Relaxed structures: LuH2

In LuH2, every Lu atom was replaced by Y or La. Each began in the structure of LuH2, and the atoms and the lattice relaxed within its symmetry.

YH2 (Fm-3m), relaxed in LDA (VASP):
{"group": "Fm-3m", "cell": {"a": 5.115}, "sites": [["H", "8c", 0.25, 0.25, 0.25], ["Y", "4a", 0, 0, 0]]}

YH2 (Fm-3m), relaxed in MS2 (VASP):
{"group": "Fm-3m", "cell": {"a": 5.187}, "sites": [["H", "8c", 0.25, 0.25, 0.25], ["Y", "4a", 0, 0, 0]]}

YH2 (Fm-3m), relaxed in optB88-vdW (CP2K):
{"group": "Fm-3m", "cell": {"a": 5.169}, "sites": [["H", "8c", 0.25, 0.25, 0.25], ["Y", "4a", 0, 0, 0]]}

LaH2 (Fm-3m), relaxed in optB88-vdW (CP2K):
{"group": "Fm-3m", "cell": {"a": 5.65}, "sites": [["H", "8c", 0.25, 0.25, 0.25], ["La", "4a", 0, 0, 0]]}

LaH2 (Fm-3m), held on the lattice of LuH2, relaxed in r2SCAN (our DFT code):
{"group": "Fm-3m", "cell": {"a": 4.993}, "sites": [["H", "8c", 0.25, 0.25, 0.25], ["La", "4a", 0, 0, 0]]}

LaH2 (Fm-3m), held on the lattice of LuH2, relaxed in LDA (VASP):
{"group": "Fm-3m", "cell": {"a": 4.921}, "sites": [["H", "8c", 0.25, 0.25, 0.25], ["La", "4a", 0, 0, 0]]}

LaH2 (Fm-3m), held on the lattice of LuH2, relaxed in MS2 (VASP):
{"group": "Fm-3m", "cell": {"a": 4.981}, "sites": [["H", "8c", 0.25, 0.25, 0.25], ["La", "4a", 0, 0, 0]]}

LaH2 (Fm-3m), held on the lattice of LuH2, relaxed in optB88-vdW (CP2K):
{"group": "Fm-3m", "cell": {"a": 4.99}, "sites": [["H", "8c", 0.25, 0.25, 0.25], ["La", "4a", 0, 0, 0]]}
